Relaxed structures: TiTaN2

In TiTaN2 at 2 GPa, every Ta atom was replaced by Nb or W. Each began in the structure of TiTaN2, and the atoms and the lattice relaxed at 2 GPa within its symmetry.

TiNbN2 (P-6m2), at 2 GPa, relaxed in PBEsol (Quantum ESPRESSO):
{"group": "P-6m2", "cell": {"a": 2.929, "c": 5.286}, "sites": [["N", "2g", 0, 0, 0.2548], ["Nb", "1c", "1/3", "2/3", 0], ["Ti", "1f", "2/3", "1/3", 0.5]]}

TiWN2 (P-6m2), at 2 GPa, relaxed in PBEsol (Quantum ESPRESSO):
{"group": "P-6m2", "cell": {"a": 2.861, "c": 5.403}, "sites": [["N", "2g", 0, 0, 0.2447], ["Ti", "1f", "2/3", "1/3", 0.5], ["W", "1c", "1/3", "2/3", 0]]}
